Cubic PtZnAgSb from first principles

This crystal was modelled from PtPdAgSb (F-43m) by replacing Pd by Zn.

Method
The geometry is from r2SCAN (our DFT code, 500 eV cutoff) under symmetry constraints. Values from the hybrid HSE06 (our DFT code), PBEsol (our DFT code) and the hybrid HISS+SOC (our DFT code) follow a separate relaxation.

Computing times, on virtual CPUs of a shared AMD EPYC server
Method | k-points | One run
r2SCAN (our DFT code) | 10×10×10 | 34 s on 1 CPU
r2SCAN (GPAW) | 10×10×10 | not given
PBEsol (our DFT code) | 10×10×10 | 31 s on 1 CPU
LAK (VASP) | 10×10×10 | not given
HSE06 (our DFT code) | 8×8×8 | 82 s on 4 CPUs
HISS+SOC (our DFT code) | 8×8×8 | 3.2 min on 16 CPUs
RPA@r2SCAN (VASP) | n/a | not given
One run is the wall time to compute the 4-atom cell from scratch, at fixed geometry with those k-points, plus any analysis of its bands, orbitals and charges, which differs between methods. The RPA's time for a cell covers about twenty starts of its program, on the primitive cell and several k-meshes, which count as one run.

A machine-learned potential finds that this structure, once disturbed, distorts and gains at least 223 meV per atom. The Fermi velocity is from interpolated bands, which at times puts it 10 to 20% too low. HSE06 tends to make a metal's bands too wide and its moments too large, so a GGA is often nearer to measurement. HISS+SOC tends to make a metal's bands too wide and its moments too large, so a GGA is often nearer to measurement. HISS is a doubly range-separated hybrid on PBE, with exact exchange only at middle range. The density of states is a broadened average over interpolated bands, and can be 20% or more from the value at the Fermi level itself.

Properties
Formation energy (eV/atom): r2SCAN gives 0.074, HSE06 gives −0.031, PBEsol gives 0.042
Volume per atom (Å³): r2SCAN gives 17.90, HSE06 gives 17.97, PBEsol gives 17.46, HISS+SOC gives 17.76
Density of states at E_F (states/eV per atom): r2SCAN gives 0.52, HSE06 gives 0.38, PBEsol gives 0.55, HISS+SOC gives 0.33
Highest phonon at Γ (cm⁻¹): r2SCAN gives 111, HSE06 gives 115, PBEsol gives 121
Mean Fermi velocity (10⁵ m/s): r2SCAN gives 5.6, HSE06 gives 6.9, PBEsol gives 5.6, HISS+SOC gives 6.5

It has no band gap in r2SCAN. It has none in HSE06 or HISS+SOC either.

Stability
At 0 K, r2SCAN finds it unstable, with imaginary vibration at the zone centre (down to 39i cm⁻¹). In r2SCAN it is unstable against its elements. The RPA's numerical error is about 5 meV per atom in a crystal with a clear gap and 15 in one without, or at times three times that, so it doesn't resolve smaller differences. In RPA@r2SCAN (VASP), at the r2SCAN geometry, this crystal's formation energy from the elements is 0.021 eV/atom.

Structure
The crystal is cubic (F-43m). Its primitive cell in POSCAR format:
PtZnAgSb
1.0
0 3.2961 3.2961
3.2961 0 3.2961
3.2961 3.2961 0
Zn Ag Sb Pt
1 1 1 1
Direct
0 0 0
0.75 0.75 0.75
0.25 0.25 0.25
0.5 0.5 0.5